Monoclinic InAl3BiAs3 from first principles

InAl3BiAs3 was modelled from InGa3Sb4 (Pm; itself made from GaSb by substitution) by replacing 75% of the Sb by As in an ordered pattern, then replacing Ga by Al, then replacing Sb by Bi.

How was it computed?
We optimised the atoms and lattice with plane-wave r2SCAN in our DFT code, keeping the symmetry. For comparison we relaxed it with the hybrid HSE06 (our DFT code) and PBEsol (our DFT code).

Computing times, on virtual CPUs of a shared Intel Xeon server
Method | k-points | One run
r2SCAN (our DFT code) | 6×10×6 | 2.4 min on 2 CPUs
PBEsol (our DFT code) | 6×10×6 | 2.8 min on 1 CPU
r2SCAN+SOC (our DFT code) | 6×10×6 | 3.3 min on 4 CPUs
TASK (VASP) | 6×10×6 | not given
HSEsol (VASP) | 3×5×3 | not given
HSE06 (our DFT code) | 6×10×6 | 2.3 min on 8 CPUs
One run is the wall time to compute the 8-atom cell from scratch, at fixed geometry with those k-points, plus any analysis of its bands, orbitals and charges, which differs between methods.

Spin-orbit coupling is left out of the properties listed below, though the crystal holds Bi.

Where are the atoms?
{"space_group": "Pm (No. 6)", "abc_angstrom": [6.92, 4.187, 7.263], "angles": [90, 90.02, 90], "sites": [["Al", "1a", 0.4887, 0, 0.1814], ["Al", "1b", 0.4888, 0.5, 0.651], ["Al", "1a", 0.0293, 0, 0.8335], ["In", "1b", 0.9891, 0.5, 0.3338], ["As", "1a", 0.1323, 0, 0.1588], ["As", "1b", 0.6034, 0.5, 0.332], ["As", "1b", 0.1329, 0.5, 0.6746], ["Bi", "1a", 0.6358, 0, 0.8349]]}

What does the calculation predict?
Method | Band gap (eV) | Formation energy (eV/atom) | Volume per atom (Å³) | Bulk modulus (GPa)
r2SCAN | 0.55 | −0.383 | 26.31 | n/a
HSE06 | 0.81 | −0.381 | 26.28 | 62
PBEsol | 0.09 | −0.213 | 26.14 | n/a

In r2SCAN the gap is direct; the valence edge is mainly Bi p and As p; the conduction edge is mainly As s, Al s and In s. TASK in the program VASP disagrees on the band gap, giving 1.18 eV. The tight-binding model GFN1-xTB has no result, as it failed a test of convergence.

What is known of its stability?
At 0 K, r2SCAN finds no imaginary vibration at the zone centre.